Pt6SbAs (I4mm)

Pt6SbAs was derived from Pt3Sb (I4/mmm) by making a 1 + 1 superlattice of Sb and As (001) planes.

PBE: plane-wave DFT (VASP), gave the structure
PET-OMat-S: machine-learned potential, relaxed for itself
rSCAN: meta-GGA DFT (VASP), at the PBE geometry

Computing times, on virtual CPUs of a shared server
Method | k-points | One run
PBE (VASP) | 9×9×9 | 2.6 min on 1 CPU
rSCAN (VASP) | 9×9×9 | 3.7 min on 2 CPUs
PET-OMat-S | n/a | under 1 s on 1 CPU
One run is the wall time to compute the 8-atom cell from scratch, at fixed geometry with those k-points, plus any analysis of its bands, orbitals and charges, which differs between methods.

A machine-learned potential finds that this structure, once disturbed, distorts and gains at least 36 meV per atom. The density of states is a broadened average over interpolated bands, and can be 20% or more from the value at the Fermi level itself.

Method | Formation energy (eV/atom) | Volume per atom (Å³) | Density of states within 0.4 eV of E_F (states/eV per atom)
PBE | −0.116 | 16.79 | 0.47
PET-OMat-S | −0.111 | 16.78 | n/a
rSCAN | n/a | n/a | 0.41

It has no band gap in PBE, and the states at the Fermi level are mainly Pt d.

At 0 K, PET-OMat-S finds it unstable, with imaginary vibration at the zone centre (down to 27i cm⁻¹).

{"space_group": "I4mm (No. 107)", "abc_angstrom": [3.968, 3.968, 17.068], "angles": [90, 90, 90], "sites": [["As", "2a", 0, 0, 0.1487], ["Sb", "2a", 0, 0, 0.8702], ["Pt", "4b", 0, 0.5, 0.4978], ["Pt", "4b", 0, 0.5, 0.247], ["Pt", "2a", 0, 0, 0.3802], ["Pt", "2a", 0, 0, 0.6112]]}